Relaxed structures: KHSO3

Superlattices of KHSO3 and RbHSO3 were built with (001) interfaces. Each has n planes of K and then n of Rb, and n was varied. Each stands free: its atoms and lattice relaxed, so the two kinds of layer share one in-plane lattice. The two pure crystals are given unstrained, in the same structure.

KHSO3 (P-1), relaxed in HSE06 (VASP):
{"group": "P-1", "cell": {"a": 4.91, "b": 5.748, "c": 6.596, "alpha": 106.73, "beta": 106.01, "gamma": 90.21}, "sites": [["H", "2i", 0.2567, 0.9061, 0.4796], ["K", "2i", 0.1328, 0.3351, 0.2433], ["O", "2i", 0.265, 0.8324, 0.2027], ["O", "2i", 0.2748, 0.9269, 0.6381], ["O", "2i", 0.3149, 0.3669, 0.6837], ["S", "2i", 0.4315, 0.189, 0.8012]]}

RbKH2S2O6 (P1), 1 + 1 superlattice, relaxed in PBEsol (GPAW):
12
Lattice="4.954 0.007 -0.004 -0.0797 5.7831 0.0011 1.7795 1.9806 5.9633" pbc="T T T"
O 4.014 1.344 1.197
S 2.478 1.431 1.171
Rb 4.634 4.293 1.459
O 2.101 2.714 1.863
O 1.96 6.022 2.206
H 4.507 1.493 2.752
H 2.176 6.268 3.19
O 4.744 1.725 3.728
O 4.559 5.044 4.21
K 1.964 3.452 4.499
O 2.627 6.466 4.692
S 4.159 6.37 4.798

RbKH2S2O6 (P1), 1 + 1 superlattice, relaxed in r2SCAN (VASP):
12
Lattice="4.9237 0.0103 0.0207 -0.0753 5.7693 0.0493 1.7997 2.0272 6.0244" pbc="T T T"
O 3.976 1.339 1.169
S 2.464 1.426 1.184
Rb 4.612 4.28 1.553
O 2.096 2.685 1.892
O 1.974 6.003 2.286
H 4.534 1.516 2.847
H 2.149 6.279 3.237
O 4.725 1.783 3.792
O 4.56 5.107 4.313
K 1.992 3.511 4.542
O 2.649 6.503 4.834
S 4.158 6.408 4.918

RbKH2S2O6 (P-1), 2 + 2 superlattice, relaxed in PBEsol (GPAW):
{"group": "P-1", "cell": {"a": 4.953, "b": 5.783, "c": 12.133, "alpha": 98.43, "beta": 96.25, "gamma": 90.93}, "sites": [["H", "2i", 0.2262, 0.5844, 0.484], ["H", "2i", 0.2783, 0.9215, 0.0201], ["K", "2i", 0.2407, 0.042, 0.3735], ["O", "2i", 0.0966, 0.5224, 0.3578], ["O", "2i", 0.2133, 0.8455, 0.9393], ["O", "2i", 0.2184, 0.2568, 0.8979], ["O", "2i", 0.2748, 0.2208, 0.5947], ["O", "2i", 0.2984, 0.6424, 0.5671], ["O", "2i", 0.4105, 0.9985, 0.1509], ["Rb", "2i", 0.2692, 0.4781, 0.1279], ["S", "2i", 0.2149, 0.462, 0.6506], ["S", "2i", 0.2791, 0.0133, 0.8464]]}

RbKH2S2O6 (P-1), 2 + 2 superlattice, relaxed in r2SCAN (VASP):
{"group": "P-1", "cell": {"a": 4.921, "b": 5.774, "c": 12.165, "alpha": 97.57, "beta": 95.61, "gamma": 90.83}, "sites": [["H", "2i", 0.2345, 0.5856, 0.487], ["H", "2i", 0.2698, 0.9207, 0.0162], ["K", "2i", 0.2382, 0.0381, 0.3754], ["O", "2i", 0.0938, 0.5187, 0.3544], ["O", "2i", 0.2165, 0.2493, 0.8968], ["O", "2i", 0.2171, 0.841, 0.939], ["O", "2i", 0.2751, 0.2271, 0.5957], ["O", "2i", 0.2974, 0.646, 0.567], ["O", "2i", 0.4152, 0.0018, 0.1567], ["Rb", "2i", 0.2696, 0.48, 0.1258], ["S", "2i", 0.2145, 0.464, 0.6516], ["S", "2i", 0.2784, 0.0109, 0.8445]]}

RbHSO3 (P-1), relaxed in PBEsol (GPAW):
{"group": "P-1", "cell": {"a": 5.038, "b": 5.871, "c": 6.62, "alpha": 107.85, "beta": 105.58, "gamma": 90.95}, "sites": [["H", "2i", 0.2617, 0.9017, 0.4637], ["O", "2i", 0.2661, 0.8455, 0.212], ["O", "2i", 0.2723, 0.9158, 0.6254], ["O", "2i", 0.3224, 0.3619, 0.7004], ["Rb", "2i", 0.1386, 0.3438, 0.2447], ["S", "2i", 0.4348, 0.1737, 0.802]]}

RbHSO3 (P-1), relaxed in r2SCAN (VASP):
{"group": "P-1", "cell": {"a": 5.017, "b": 5.864, "c": 6.697, "alpha": 108.7, "beta": 105.92, "gamma": 90.86}, "sites": [["H", "2i", 0.2568, 0.9035, 0.4694], ["O", "2i", 0.2664, 0.845, 0.2028], ["O", "2i", 0.2737, 0.9108, 0.6243], ["O", "2i", 0.3221, 0.3559, 0.7036], ["Rb", "2i", 0.1414, 0.3495, 0.2497], ["S", "2i", 0.4355, 0.1723, 0.805]]}
